Relaxed structures: Pb2CuCdO4

In Pb2CuCdO4, every Cd atom was replaced by Mg or Zn. Each began in the structure of Pb2CuCdO4, and the atoms and the lattice relaxed within its symmetry.

Pb2CuZnO4 (P4/mmm), held on the lattice of Pb2CuCdO4, relaxed in PBE:
{"group": "P4/mmm", "cell": {"a": 3.858, "c": 9.244}, "sites": [["Cu", "1b", 0, 0, 0.5], ["O", "2e", 0, 0.5, 0.5], ["O", "2g", 0, 0, 0.1929], ["Pb", "2h", 0.5, 0.5, 0.3029], ["Zn", "1a", 0, 0, 0]]}
